Relaxed structures: CoNi3Si8

Shear strain was applied to CoNi3Si8 between [001] and [110]. The strain is the decrease of the right angle between them, in hundredths of a radian. Only the atoms relaxed in the strained cells.

CoNi3Si8 (Pm-3m), +2.25% shear strain between [001] and [110], relaxed in PBE (VASP):
{"group": "C2/m", "cell": {"a": 7.647, "b": 7.647, "c": 5.408, "beta": 91.29}, "sites": [["Co", "2c", 0, 0, 0.5], ["Ni", "2d", 0, 0.5, 0.5], ["Ni", "4e", 0.25, 0.25, 0], ["Si", "4i", 0.2461, 0, 0.252], ["Si", "4i", 0.2499, 0, 0.7482], ["Si", "8j", 0.0018, 0.248, 0.2521]]}

CoNi3Si8 (Pm-3m), +4.5% shear strain between [001] and [110], relaxed in PBE (VASP):
{"group": "C2/m", "cell": {"a": 7.649, "b": 7.647, "c": 5.409, "beta": 92.58}, "sites": [["Co", "2c", 0, 0, 0.5], ["Ni", "2d", 0, 0.5, 0.5], ["Ni", "4e", 0.25, 0.25, 0], ["Si", "4i", 0.2442, 0, 0.2518], ["Si", "4i", 0.2481, 0.5, 0.2515], ["Si", "8j", 0.0037, 0.248, 0.2524]]}

CoNi3Si8 (Pm-3m), +6.75% shear strain between [001] and [110], relaxed in PBE (VASP):
{"group": "C2/m", "cell": {"a": 7.651, "b": 7.647, "c": 5.41, "beta": 93.87}, "sites": [["Co", "2c", 0, 0, 0.5], ["Ni", "2d", 0, 0.5, 0.5], ["Ni", "4e", 0.25, 0.25, 0], ["Si", "4i", 0.2424, 0, 0.2517], ["Si", "4i", 0.2462, 0.5, 0.2514], ["Si", "8j", 0.0055, 0.248, 0.2526]]}
